Tetragonal Tl3MnCl5 from first principles

This crystal was derived from Cs3MnCl5 (I4/mcm) by replacing Cs by Tl.

How was it computed?
Structure relaxed by r2SCAN in our DFT code. Relaxed separately: the hybrid HSE06 (our DFT code), PBEsol (our DFT code) and the machine-learned potential PET-OMat-S.

Computing times, on virtual CPUs of a shared AMD EPYC server
Method | k-points | One run
r2SCAN (our DFT code) | 4×4×4 | 81 s on 2 CPUs
PBEsol (our DFT code) | 4×4×4 | 53 s on 2 CPUs
r2SCAN+rVV10 (our DFT code) | 4×4×4 | 36 s on 6 CPUs
mTASK (VASP) | 4×4×4 | not given
HSE06 (our DFT code) | 2×2×2 | 74 s on 2 CPUs
HISS (our DFT code) | 2×2×2 | 81 s on 2 CPUs
PET-OMat-S | n/a | under 1 s on 1 CPU
PBEsol+DMFT (w2dynamics) | 4×4×4 | not given
One run is the wall time to compute the 18-atom cell from scratch, at fixed geometry with those k-points, plus any analysis of its bands, orbitals and charges, which differs between methods. Semilocal runs correct the energies, forces and stresses of HSE06 (our DFT code) and HISS (our DFT code) for a coarse k-mesh, and a single run's time leaves them out. DMFT's k-points and times are for primitive cells, which can have fewer atoms, and one run covers its bands and all the iterations of its loop.

Spin-orbit coupling is left out of the properties listed below, though the crystal holds Tl. The formation energy's elemental references include antiferromagnetic fcc Mn. The HSE06 k-mesh is coarse, which can put its gap about 0.05 eV off. Bulk Tl3MnCl5 was computed with parallel spins. At its relaxed geometry under PBEsol, one antiparallel start ends within 15 meV per magnetic atom, so the true order is left open.

What does the calculation predict?
Property | r2SCAN | HSE06 | PBEsol | PET-OMat-S
Band gap (eV) | 3.21 | 4.14 | 2.10 | n/a
Formation energy (eV/atom) | −1.342 | −1.257 | −1.013 | −1.223
Spin moment per atom (μB) | 0.56 | 0.56 | 0.56 | n/a
Volume per atom (Å³) | 28.81 | 30.50 | 27.24 | 30.58
Bulk modulus (GPa) | 20 | n/a | 21 | n/a
Harmonic-mean electron mass (m_e) | n/a | n/a | 1.569 | n/a
Shear modulus (GPa) | 9 | n/a | 9 | n/a

In r2SCAN the valence edge is mainly Cl p and Mn d. Dynamical mean-field theory (PBEsol+DMFT in w2dynamics; U = 6.8 eV and J = 0.76 eV on Mn d; a static U of 4 eV on Cl p) describes the paramagnet at 600 K. Such results depend on U and J, and a gap is typically 0.6 eV off. The paramagnet is an insulator, whose states are 6% Mn d just below the gap and 0% just above. It has a gap of about 3.8 eV and unscreened d moments of up to 4.8 μB.

What is known of its stability?
At 0 K, PBEsol finds it unstable, with imaginary vibration at the zone centre (down to 36i cm⁻¹).

Where are the atoms?
data_Tl3MnCl5
_symmetry_space_group_name_H-M 'I4/mcm'
_symmetry_Int_Tables_number 140
_cell_length_a 8.331
_cell_length_b 8.331
_cell_length_c 14.943
_cell_angle_alpha 90
_cell_angle_beta 90
_cell_angle_gamma 90
loop_
_atom_site_label
_atom_site_fract_x
_atom_site_fract_y
_atom_site_fract_z
Cl1 0 0 0
Cl2 0.1572 0.3428 0.1537
Mn1 0 0.5 0.25
Tl1 0 0 0.25
Tl2 0.3414 0.1586 0